Relaxed structures: GeSb2Te4

A uniaxial stress strained GeSb2Te4 along [11-20]. Positive strain is tensile. The atoms and the rest of the lattice relaxed, so that the only stress is the imposed one.

GeSb2Te4 (R3m), relaxed in rev-vdW-DF2 (VASP):
{"group": "R3m", "cell": {"a": 4.247, "c": 42.602}, "sites": [["Ge", "3a", 0, 0, 0.0045], ["Sb", "3a", 0, 0, 0.2463], ["Sb", "3a", 0, 0, 0.4849], ["Te", "3a", 0, 0, 0.1107], ["Te", "3a", 0, 0, 0.3715], ["Te", "3a", 0, 0, 0.6211], ["Te", "3a", 0, 0, 0.8661]]}

GeSb2Te4 (R3m), -1.2% uniaxial strain along [11-20], relaxed in rev-vdW-DF2 (VASP):
{"group": "Cm", "cell": {"a": 7.38, "b": 4.197, "c": 14.472, "beta": 100.03}, "sites": [["Ge", "2a", 0.4977, 0.5, 0.9866], ["Sb", "2a", 0.013, 0.5, 0.5454], ["Sb", "2a", 0.2541, 0.5, 0.2612], ["Te", "2a", 0.1305, 0.5, 0.8853], ["Te", "2a", 0.133, 0, 0.4016], ["Te", "2a", 0.3795, 0, 0.1365], ["Te", "2a", 0.387, 0.5, 0.6682]]}

GeSb2Te4 (R3m), -1.2% uniaxial strain along [11-20], relaxed in r2SCAN+rVV10 (VASP):
{"group": "Cm", "cell": {"a": 7.345, "b": 4.176, "c": 14.568, "beta": 99.9}, "sites": [["Ge", "2a", 0.4988, 0.5, 0.9885], ["Sb", "2a", 0.0118, 0.5, 0.5427], ["Sb", "2a", 0.2542, 0.5, 0.2612], ["Te", "2a", 0.1324, 0.5, 0.89], ["Te", "2a", 0.1326, 0, 0.4007], ["Te", "2a", 0.3802, 0, 0.1385], ["Te", "2a", 0.385, 0.5, 0.6632]]}

GeSb2Te4 (R3m), +1.2% uniaxial strain along [11-20], relaxed in rev-vdW-DF2 (VASP):
{"group": "Cm", "cell": {"a": 7.333, "b": 4.299, "c": 14.346, "beta": 99.58}, "sites": [["Ge", "2a", 0.4934, 0.5, 0.9866], ["Sb", "2a", 0.0173, 0.5, 0.5453], ["Sb", "2a", 0.2532, 0.5, 0.2612], ["Te", "2a", 0.1264, 0.5, 0.8855], ["Te", "2a", 0.1347, 0, 0.4015], ["Te", "2a", 0.378, 0, 0.1367], ["Te", "2a", 0.3919, 0.5, 0.6678]]}

GeSb2Te4 (R3m), +1.2% uniaxial strain along [11-20], relaxed in r2SCAN+rVV10 (VASP):
{"group": "Cm", "cell": {"a": 7.298, "b": 4.278, "c": 14.441, "beta": 99.49}, "sites": [["Ge", "2a", 0.4936, 0.5, 0.9882], ["Sb", "2a", 0.0166, 0.5, 0.5427], ["Sb", "2a", 0.2532, 0.5, 0.2613], ["Te", "2a", 0.1276, 0.5, 0.8899], ["Te", "2a", 0.1346, 0, 0.4007], ["Te", "2a", 0.3787, 0, 0.1389], ["Te", "2a", 0.3906, 0.5, 0.6631]]}

GeSb2Te4 (R3m), +2.4% uniaxial strain along [11-20], relaxed in rev-vdW-DF2 (VASP):
{"group": "Cm", "cell": {"a": 7.31, "b": 4.35, "c": 14.28, "beta": 99.4}, "sites": [["Ge", "2a", 0.4911, 0.5, 0.9866], ["Sb", "2a", 0.0195, 0.5, 0.5452], ["Sb", "2a", 0.2527, 0.5, 0.2612], ["Te", "2a", 0.1239, 0.5, 0.8856], ["Te", "2a", 0.1357, 0, 0.4015], ["Te", "2a", 0.377, 0, 0.1369], ["Te", "2a", 0.3949, 0.5, 0.6677]]}

GeSb2Te4 (R3m), +2.4% uniaxial strain along [11-20], relaxed in r2SCAN+rVV10 (VASP):
{"group": "Cm", "cell": {"a": 7.275, "b": 4.328, "c": 14.377, "beta": 99.33}, "sites": [["Ge", "2a", 0.4909, 0.5, 0.988], ["Sb", "2a", 0.0194, 0.5, 0.5427], ["Sb", "2a", 0.2525, 0.5, 0.2613], ["Te", "2a", 0.1249, 0.5, 0.8899], ["Te", "2a", 0.1357, 0, 0.4007], ["Te", "2a", 0.3776, 0, 0.139], ["Te", "2a", 0.394, 0.5, 0.663]]}

GeSb2Te4 (R3m), +2.4% uniaxial strain along [11-20], other dimensions held, relaxed in rev-vdW-DF2 (VASP):
{"group": "Cm", "cell": {"a": 7.357, "b": 4.35, "c": 14.405, "beta": 99.8}, "sites": [["Ge", "2a", 0.0103, 0, 0.0129], ["Sb", "2a", 0.2472, 0, 0.7383], ["Sb", "2a", 0.4794, 0, 0.456], ["Te", "2a", 0.1031, 0, 0.3347], ["Te", "2a", 0.1235, 0.5, 0.8615], ["Te", "2a", 0.3635, 0.5, 0.5989], ["Te", "2a", 0.3782, 0, 0.113]]}

GeSb2Te4 (R3m), +2.4% uniaxial strain along [11-20], other dimensions held, relaxed in r2SCAN+rVV10 (VASP):
{"group": "Cm", "cell": {"a": 7.321, "b": 4.328, "c": 14.505, "beta": 99.69}, "sites": [["Ge", "2a", 0.0098, 0, 0.0111], ["Sb", "2a", 0.2473, 0, 0.7383], ["Sb", "2a", 0.4802, 0, 0.4589], ["Te", "2a", 0.1049, 0, 0.3396], ["Te", "2a", 0.1227, 0.5, 0.8593], ["Te", "2a", 0.3638, 0.5, 0.5999], ["Te", "2a", 0.3764, 0, 0.1083]]}
